Relaxed structures: InAlN2

Films of InAlN2 with (11-20) faces were cut to different thicknesses. Each has the bulk's composition, and bare surfaces. Indices refer to the conventional cell of the ordered crystal (P3m1). The in-plane lattice was held at the bulk's, and all atoms relaxed.

The (11-20) surface of InAlN2 (P3m1), 5.0 Å film, relaxed in r2SCAN (VASP):
24
Lattice="10.8707 0 0 0 5.7436 0 0 0 16.315" pbc="T T F"
N 7.454 4.899 6.278
N 4.43 2.784 6.361
In 8.369 3.039 6.502
In 5.391 4.615 6.463
N 10.43 2.912 6.646
N 2.007 4.739 6.676
Al 2.699 3.061 6.771
Al 0.238 4.589 6.819
Al 2.638 0.008 8.157
In 8.158 0.013 8.157
N 10.396 0.022 8.157
Al 0.111 1.89 8.157
N 2.047 1.89 8.157
In 5.267 1.899 8.157
N 7.432 2 8.157
N 4.534 5.668 8.157
Al 2.699 3.061 9.544
Al 0.238 4.589 9.496
N 2.007 4.739 9.639
N 10.43 2.912 9.669
In 8.369 3.039 9.813
In 5.391 4.615 9.852
N 4.43 2.784 9.954
N 7.454 4.899 10.037

The (11-20) surface of InAlN2 (P3m1), 6.6 Å film, relaxed in r2SCAN (VASP):
32
Lattice="10.8707 0 0 0 5.7436 0 0 0 17.9725" pbc="T T F"
N 7.444 4.895 6.214
N 4.422 2.803 6.324
In 8.36 3.047 6.492
In 5.383 4.633 6.453
N 10.404 2.932 6.716
N 2.003 4.705 6.768
Al 2.722 3.054 6.859
Al 0.248 4.573 6.951
In 8.217 0.009 8.034
In 5.309 1.901 8.033
Al 2.646 0.016 8.136
Al 0.127 1.885 8.128
N 7.456 1.981 8.098
N 4.53 5.685 8.113
N 10.423 0.028 8.193
N 2.053 1.887 8.174
Al 2.646 2.888 9.836
N 10.423 2.9 9.779
Al 0.127 4.757 9.844
N 2.053 4.759 9.798
N 4.53 2.814 9.86
In 8.217 2.881 9.939
In 5.309 4.773 9.94
N 7.456 4.853 9.875
Al 0.248 1.701 11.022
Al 2.722 0.182 11.113
N 2.003 1.833 11.205
N 10.404 0.06 11.257
In 8.36 0.175 11.48
In 5.383 1.761 11.52
N 4.422 5.675 11.648
N 7.444 2.023 11.759

The (11-20) surface of InAlN2 (P3m1), 8.3 Å film, relaxed in r2SCAN (VASP):
40
Lattice="10.8707 0 0 0 5.7436 0 0 0 19.6299" pbc="T T F"
N 7.443 4.885 6.165
N 4.394 2.8 6.298
In 8.375 3.044 6.437
In 5.375 4.621 6.393
N 10.406 2.93 6.766
N 1.997 4.711 6.803
Al 2.709 3.057 6.88
Al 0.246 4.576 6.985
In 8.208 0 7.999
In 5.301 1.912 8.012
N 7.453 1.972 8.034
N 4.535 5.694 8.055
Al 2.651 0.01 8.189
N 10.416 0.037 8.235
Al 0.136 1.895 8.207
N 2.057 1.884 8.224
N 4.508 2.817 9.815
Al 2.621 2.877 9.815
In 8.291 2.861 9.815
N 10.5 2.883 9.815
Al 0.147 4.797 9.815
N 2.073 4.804 9.815
In 5.334 4.775 9.815
N 7.493 4.834 9.815
Al 2.651 0.01 11.441
N 10.416 0.037 11.395
Al 0.136 1.895 11.423
N 2.057 1.884 11.406
In 8.208 0 11.631
In 5.301 1.912 11.618
N 7.453 1.972 11.596
N 4.535 5.694 11.575
Al 0.246 4.576 12.645
Al 2.709 3.057 12.75
N 1.997 4.711 12.827
N 10.406 2.93 12.864
In 8.375 3.044 13.193
In 5.375 4.621 13.237
N 4.394 2.8 13.332
N 7.443 4.885 13.465
